Computed properties of BaIrSnO6 (P312)

This crystal was built from BaIrGeO6 (P312) by replacing Ge by Sn.

Structure relaxed by r2SCAN in the program VASP. Also run on that structure: the hybrid HSE06 (VASP). Relaxed separately: PBEsol (VASP) and the machine-learned potential SevenNet-l3i5.

Computing times, on virtual CPUs of a shared Intel Xeon server
Method | k-points | One run
r2SCAN (VASP) | 7×7×6 | not given
r2SCAN (GPAW) | 7×7×6 | 3.4 min on 8 CPUs
PBEsol (VASP) | 7×7×6 | not given
revTPSS (VASP) | 7×7×6 | not given
TM (VASP) | 7×7×6 | not given
HSE06 (VASP) | 6×6×6 | not given
SevenNet-l3i5 | n/a | under 1 s on 1 CPU
One run is the wall time to compute the 9-atom cell from scratch, at fixed geometry with those k-points, plus any analysis of its bands, orbitals and charges, which differs between methods. HSE06 (VASP) takes its exact exchange from every second k-point along each axis.

Spin-orbit coupling is left out of the properties listed below, though the crystal holds Ir. The density of states is a broadened average over interpolated bands, and can be 20% or more from the value at the Fermi level itself. The spins were started parallel, and another order may lie lower. A review of the runs doubts the spin moment per atom, density of states and band gap from revTPSS (VASP), as the run may have ended in a false, metastable or unconverged electronic or spin state.

{"space_group": "P312 (No. 149)", "abc_angstrom": [5.367, 5.367, 5.727], "angles": [90, 90, 120], "sites": [["O", "6l", 0.6282, 0.0182, 0.3062], ["Sn", "1d", 0.3333, 0.6667, 0.5], ["Ba", "1a", 0, 0, 0], ["Ir", "1f", 0.6667, 0.3333, 0.5]]}

At 0 K, SevenNet-l3i5 finds no imaginary vibration in a supercell of 72 atoms.

Property | r2SCAN | HSE06 | PBEsol | SevenNet-l3i5
Band gap (eV) | 0.17 | 1.34 | 0.00 | n/a
Formation energy (eV/atom) | −1.690 | n/a | −1.585 | −1.522
Spin moment per atom (μB) | 0.33 | 0.33 | 0.30 | n/a
Volume per atom (Å³) | 15.88 | n/a | 15.66 | 16.28
Bulk modulus (GPa) | n/a | n/a | n/a | 79
Density of states at E_F (states/eV per atom) | n/a | n/a | 0.43 | n/a

The r2SCAN gap is so narrow that the bands may be crossed or inverted. RevTPSS in the program VASP disagrees on the density of states at E_F, giving 1.01 states/eV per atom.